Magnetic moments of ZrCo3B4 (P63/m)

The starting structure is that of HfIr3B4 (P63/m), with Ir replaced by Co, and Hf replaced by Zr.

VASP relaxed the atoms and the lattice in PBE, with PBE PAW potentials (B, Co, Zr_sv), a 520 eV cutoff, Gaussian smearing of 0.1 eV and 4×4×8 k-points along the computed cell's own vectors. The spins are collinear and spin–orbit coupling is left out, so no moment has an orbital part. An atom's moment is the part within a sphere round it, so the atoms' moments needn't add up to the cell's.

Computing times, on virtual CPUs of a shared Intel Xeon server
Method | k-points | Work | Runs | Total CPU time
PBE (VASP) | 4×4×8 | 1 cell of 16 atoms, relaxed | 4 | 62 min
A total includes any relaxation, mostly from another method's geometry, and further runs for band edges, spin states, other properties or references, whose cells and meshes can differ.

The PBE formation energy is against the pure elements, each relaxed by the same method, and has no fitted corrections. In a test on known compounds, such values lay typically 0.05 eV per atom from measured enthalpies, and over 0.18 in one case of ten. It doesn't show whether the crystal is stable against other compounds.

The crystal is hexagonal (P63/m). Its 16-atom cell in fractional coordinates:
a, b, c = 7.264, 7.264, 3.229 Å; α, β, γ = 90°, 90°, 120°
B 0 0 0.5
B 0 0 0
B 0.5927 0.5475 0.75
B 0.0451 0.5927 0.25
B 0.4073 0.4525 0.25
B 0.4525 0.0451 0.75
B 0.9549 0.4073 0.75
B 0.5475 0.9549 0.25
Co 0.679 0.754 0.25
Co 0.246 0.925 0.25
Co 0.925 0.679 0.75
Co 0.321 0.246 0.75
Co 0.754 0.075 0.75
Co 0.075 0.321 0.25
Zr 0.3333 0.6667 0.75
Zr 0.6667 0.3333 0.25

Spin moments in μB, in the same order of atoms:
PBE: 0.00 0.00 0.00 0.00 0.00 0.00 0.00 0.00 0.00 0.00 0.00 0.00 0.00 0.00 0.00 0.00

Property | Method and value
Net spin moment of the 16-atom cell | PBE gives 0.00 μB
Formation energy | PBE gives −0.459 eV/atom
Volume | PBE gives 9.22 Å³ per atom

In PBE the state given has no atom with a moment of 0.1 μB or more, and no gap or one of under 0.1 eV. Its spins started with sizes of 2.5 μB on Co. The crystal was first relaxed from a start with parallel spins, and two other patterns of signs were then tried at that geometry. Both ended with much the same moments as the first. An order that wasn't tried may lie lower. The relaxation kept the symmetry of the atoms and their starting spins. Any distortions of under 0.02 Å were then averaged out.